Crystal record: AuCrSe2 (P-3m1)

The starting structure is that of MnSe (P6_3/mmc), with Mn replaced by equal parts of Au and Cr in one ordered arrangement.

Structure relaxed by PBE in the program VASP. Relaxed separately: the machine-learned potential MACE-MPA-0.

Computing times, on virtual CPUs of a shared server
Method | k-points | One run
PBE (VASP) | 10×10×6 | 2.8 min on 1 CPU
r2SCAN (VASP) | 10×10×6 | 16 min on 1 CPU
MACE-MPA-0 | n/a | under 1 s on 1 CPU
One run is the wall time to compute the 4-atom cell from scratch, at fixed geometry with those k-points, plus any analysis of its bands, orbitals and charges, which differs between methods.

A machine-learned potential finds that this structure, once disturbed, distorts and gains at least 209 meV per atom. The density of states is a broadened average over interpolated bands, and can be 20% or more from the value at the Fermi level itself. The Fermi velocity is from interpolated bands, which at times puts it 10 to 20% too low. Bulk AuCrSe2 was computed with parallel spins. At its relaxed geometry under PBE, the lower of two antiparallel starts ends about 20 meV per magnetic atom higher, and no other order was tried.

The crystal is trigonal (P-3m1). Its primitive cell in extended XYZ format, in Å:
4
Lattice="3.9187 0 0 -1.9593 3.3937 0 0 0 6.0027" pbc="T T T"
Cr 0 0 0
Se 1.959 1.131 1.291
Se 0 2.262 4.712
Au 0 0 3.001

At 0 K, MACE-MPA-0 finds it unstable against strain.

Property | Method and value
Formation energy (eV/atom) | PBE gives −0.162, MACE-MPA-0 gives −0.133
Spin moment per atom (μB) | PBE gives 0.77
Volume per atom (Å³) | PBE gives 19.96, MACE-MPA-0 gives 20.38
Density of states at E_F (states/eV per atom) | PBE gives 0.25
Mean Fermi velocity (10⁵ m/s) | PBE gives 3.9

It has no band gap in PBE, and the states at the Fermi level are mainly Se p and Cr d.